Relaxed structures: MgZnSSe

In MgZnSSe, a fraction x of the Mg atoms was replaced by Sn. Every composition used one cell of 12 atoms with 3 of these sites, and the atoms and the lattice relaxed.

SnZnSSe (P3m1), relaxed in PBE:
{"group": "P3m1", "cell": {"a": 3.902, "c": 8.889}, "sites": [["S", "1c", "2/3", "1/3", 0.4438], ["Se", "1b", "1/3", "2/3", 0.8179], ["Sn", "1c", "2/3", "1/3", 0.996], ["Zn", "1b", "1/3", "2/3", 0.4923]]}
